Relaxed structures: MgCd4Se3Te2

One point defect at a time was put into MgCd4Se3Te2: Se vacancy (next to 4 Cd); Te vacancy (next to 4 Cd). The perfect cell has 30 atoms. Its lattice was held, and the atoms relaxed.

MgCd4Se3Te2 (Cm), relaxed in r2SCAN (VASP):
{"group": "Cm", "cell": {"a": 14.7, "b": 4.444, "c": 10.869, "beta": 119.95}, "sites": [["Cd", "2a", 0.2067, 0, 0.8014], ["Cd", "2a", 0.3098, 0.5, 0.1995], ["Cd", "2a", 0.3849, 0, 0.5768], ["Cd", "2a", 0.4972, 0.5, 0.0022], ["Mg", "2a", 0.1013, 0.5, 0.4209], ["Se", "2a", 0.1926, 0, 0.546], ["Se", "2a", 0.2995, 0.5, 0.9475], ["Se", "2a", 0.4052, 0, 0.3458], ["Te", "2a", 0.107, 0.5, 0.1677], ["Te", "2a", 0.4959, 0.5, 0.7423]]}

MgCd4Se3Te2 (Cm), relaxed in LDA (SIESTA):
{"group": "Cm", "cell": {"a": 14.388, "b": 4.36, "c": 10.596, "beta": 119.95}, "sites": [["Cd", "2a", 0.2083, 0, 0.8037], ["Cd", "2a", 0.309, 0.5, 0.1985], ["Cd", "2a", 0.3855, 0, 0.5768], ["Cd", "2a", 0.4966, 0.5, 0.0017], ["Mg", "2a", 0.1006, 0.5, 0.422], ["Se", "2a", 0.1951, 0, 0.5491], ["Se", "2a", 0.2996, 0.5, 0.9472], ["Se", "2a", 0.4018, 0, 0.343], ["Te", "2a", 0.1064, 0.5, 0.166], ["Te", "2a", 0.497, 0.5, 0.7419]]}

A neutral Se vacancy (next to 4 Cd) in MgCd4Se3Te2 (Cm), 30-atom cell, relaxed in r2SCAN (VASP):
29
Lattice="7.3497 -6.6663 -0.0317 7.3497 6.6663 -0.0317 -5.386 0 9.4406" pbc="T T T"
Se 9.959 -2.165 0.361
Se 9.959 2.165 0.361
Cd 10.742 0 1.767
Cd 3.28 -2.561 2.006
Cd 3.28 2.561 2.006
Te -1.112 0 2.19
Te 6.021 -2.221 2.368
Te 6.021 2.221 2.368
Cd 6.66 -4.533 3.938
Cd 6.66 4.533 3.938
Cd 6.76 0 3.965
Se 9.459 0 4.163
Se 2.007 -2.225 4.28
Se 2.007 2.225 4.28
Mg 2.722 -4.453 5.487
Mg 2.659 0 5.5
Mg 2.722 4.453 5.487
Se 5.172 0 6.125
Se 5.207 -4.492 6.163
Se 5.207 4.492 6.163
Cd 5.898 -2.244 7.441
Cd 5.898 2.244 7.441
Te 1.002 0 7.816
Te 1.341 -4.574 7.897
Te 1.341 4.574 7.897
Cd -1.973 0 8.006
Cd 1.932 -2.21 9.264
Cd 1.932 2.21 9.264
Cd -4.462 0 9.375

A neutral Se vacancy (next to 4 Cd) in MgCd4Se3Te2 (Cm), 30-atom cell, relaxed in PBEsol (VASP):
29
Lattice="7.2944 -6.624 -0.0252 7.2944 6.624 -0.0252 -5.3374 0 9.3603" pbc="T T T"
Se 9.88 -2.148 0.359
Se 9.88 2.148 0.359
Cd 10.659 0 1.754
Cd 3.243 -2.521 1.965
Cd 3.243 2.521 1.965
Te -1.106 0 2.161
Te 5.969 -2.211 2.355
Te 5.969 2.211 2.355
Cd 6.601 -4.506 3.904
Cd 6.71 0 3.921
Cd 6.601 4.506 3.904
Se 9.385 0 4.124
Se 1.978 -2.208 4.23
Se 1.978 2.208 4.23
Mg 2.712 -4.42 5.443
Mg 2.712 4.42 5.443
Mg 2.645 0 5.461
Se 5.197 -4.469 6.139
Se 5.164 0 6.084
Se 5.197 4.469 6.139
Cd 5.876 -2.225 7.392
Cd 5.876 2.225 7.392
Te 0.985 0 7.772
Te 1.351 -4.56 7.861
Cd -1.947 0 7.945
Te 1.351 4.56 7.861
Cd 1.923 -2.197 9.198
Cd 1.923 2.197 9.198
Cd -4.417 0 9.323

A neutral Te vacancy (next to 4 Cd) in MgCd4Se3Te2 (Cm), 30-atom cell, relaxed in r2SCAN (VASP):
29
Lattice="7.3497 -6.6663 -0.0317 7.3497 6.6663 -0.0317 -5.386 0 9.4406" pbc="T T T"
Se 10.057 -2.158 0.364
Se 2.708 -0.064 0.396
Se 9.989 2.222 0.557
Cd 7.259 2.222 0.738
Cd 2.73 2.222 1.661
Cd 3.339 -2.222 1.949
Cd 10.689 0 1.917
Te 6.117 -2.01 2.472
Te 6.117 6.454 2.472
Cd 6.771 0.664 3.572
Cd 6.771 3.781 3.572
Cd 6.726 -4.444 3.895
Se 2.091 2.222 4.223
Se 2.032 -2.245 4.299
Se 9.382 0.023 4.267
Mg 2.751 -4.444 5.492
Mg 2.732 -0.003 5.513
Mg 2.732 4.447 5.513
Se 5.292 0.085 5.942
Se 5.292 4.36 5.942
Se 5.253 -4.444 6.124
Cd 5.953 -2.138 7.374
Cd -1.397 -0.085 7.406
Cd 5.718 2.222 7.529
Te 1.238 -4.444 7.891
Te 1.357 0.193 8.031
Te 1.357 4.251 8.031
Cd 1.988 -2.181 9.378
Cd 1.988 6.625 9.378

A neutral Te vacancy (next to 4 Cd) in MgCd4Se3Te2 (Cm), 30-atom cell, relaxed in PBEsol (VASP):
29
Lattice="7.2944 -6.624 -0.0252 7.2944 6.624 -0.0252 -5.3374 0 9.3603" pbc="T T T"
Se 9.974 -2.135 0.356
Se 2.68 -0.073 0.381
Se 9.903 2.208 0.556
Cd 7.192 2.208 0.802
Cd 2.703 2.208 1.626
Cd 3.316 -2.21 1.924
Cd 10.61 0.002 1.899
Te 6.067 -1.992 2.458
Te 6.067 6.408 2.458
Cd 6.722 0.655 3.545
Cd 6.722 3.761 3.545
Cd 6.678 -4.416 3.854
Se 2.007 -2.226 4.249
Se 9.301 0.018 4.224
Se 2.071 2.208 4.173
Mg 2.737 -4.416 5.443
Mg 2.716 0.001 5.481
Mg 2.716 4.415 5.481
Se 5.284 0.084 5.895
Se 5.284 4.332 5.895
Se 5.24 -4.416 6.081
Cd 5.931 -2.127 7.322
Cd -1.363 -0.081 7.347
Cd 5.683 2.208 7.474
Te 1.228 -4.416 7.84
Te 1.358 0.219 8.002
Te 1.358 4.197 8.002
Cd 1.975 -2.162 9.303
Cd 1.975 6.578 9.303

A neutral Te vacancy (next to 4 Cd) in MgCd4Se3Te2 (Cm), 30-atom cell, relaxed in LDA (SIESTA):
29
Lattice="7.1938 -6.5406 -0.0228 7.1938 6.5406 -0.0228 -5.2613 0 9.1976" pbc="T T T"
Se 9.865 -2.093 0.333
Se 2.672 -0.087 0.356
Se 9.715 2.18 0.559
Cd 7.037 2.18 0.905
Cd 2.737 2.18 1.563
Cd 3.27 -2.194 1.886
Cd 10.464 0.014 1.864
Te 5.988 -1.956 2.429
Te 5.988 6.317 2.429
Cd 6.584 0.692 3.454
Cd 6.584 3.668 3.454
Cd 6.61 -4.36 3.798
Se 9.125 0.029 4.13
Se 2.066 2.18 4.07
Se 1.931 -2.209 4.153
Mg 2.698 -4.36 5.361
Mg 2.669 -0.012 5.389
Mg 2.669 4.373 5.389
Se 5.232 0.095 5.774
Se 5.232 4.265 5.774
Se 5.192 -4.36 5.992
Cd 5.885 -2.082 7.174
Cd -1.309 -0.098 7.197
Cd 5.563 2.18 7.364
Te 1.185 -4.36 7.728
Te 1.359 0.246 7.908
Te 1.359 4.115 7.908
Cd 1.975 -2.133 9.145
Cd 1.975 6.493 9.145
